Crystal record: WMo2Pt (Ama2)

This crystal was built from TiMo2Pt (Ama2; itself made from Mo3Pt by substitution) by replacing Ti by W.

How was it computed?
r2SCAN: meta-GGA DFT (our DFT code), gave the structure
HSE06: hybrid DFT (our DFT code), at the r2SCAN geometry
PBEsol: plane-wave DFT (our DFT code), relaxed for itself
PET-MAD-S 1.6: machine-learned potential, relaxed for itself

Computing times, on virtual CPUs of a shared Intel Xeon server
Method | k-points | One run
r2SCAN (our DFT code) | 7×7×7 | 2.5 min on 1 CPU
r2SCAN (GPAW) | 7×7×7 | not given
PBEsol (our DFT code) | 7×7×7 | 2 min on 1 CPU
OFR2 (VASP) | 7×7×7 | not given
LAK (VASP) | 7×7×7 | not given
HSE06 (our DFT code) | 6×6×6 | 2.7 min on 4 CPUs
PET-MAD-S 1.6 | n/a | 1.1 s on 1 CPU
One run is the wall time to compute the 8-atom cell from scratch, at fixed geometry with those k-points, plus any analysis of its bands, orbitals and charges, which differs between methods.

HSE06 tends to make a metal's bands too wide and its moments too large, so a GGA is often nearer to measurement. The density of states is a broadened average over interpolated bands, and can be 20% or more from the value at the Fermi level itself.

What does the calculation predict?
Property | r2SCAN | HSE06 | PBEsol | PET-MAD-S 1.6
Formation energy (eV/atom) | −0.068 | n/a | −0.098 | −0.087
Volume per atom (Å³) | 15.54 | n/a | 15.31 | 15.54
Bulk modulus (GPa) | n/a | n/a | 301 | 246
Density of states at E_F (states/eV per atom) | 0.90 | 0.70 | 0.92 | n/a
Shear modulus (GPa) | n/a | n/a | 102 | 100
Debye temperature from elasticity (K) | n/a | n/a | 346 | 342
Highest phonon at Γ (cm⁻¹) | n/a | n/a | 271 | 225

It has no band gap in r2SCAN, and the states at the Fermi level are mainly Mo d and W d. It has none in HSE06 either.

What is known of its stability?
At 0 K, PBEsol finds an imaginary vibration in a supercell of 64 atoms, which may only come from too few k-points.

Where are the atoms?
data_WMo2Pt
_symmetry_space_group_name_H-M 'Ama2'
_symmetry_Int_Tables_number 40
_cell_length_a 4.971
_cell_length_b 7.072
_cell_length_c 7.073
_cell_angle_alpha 90
_cell_angle_beta 90
_cell_angle_gamma 90
loop_
_atom_site_label
_atom_site_fract_x
_atom_site_fract_y
_atom_site_fract_z
W1 0.25 0.375 0.3754
Mo1 0.25 0.1247 0.125
Mo2 0 0 0.4996
Pt1 0.25 0.2496 0.75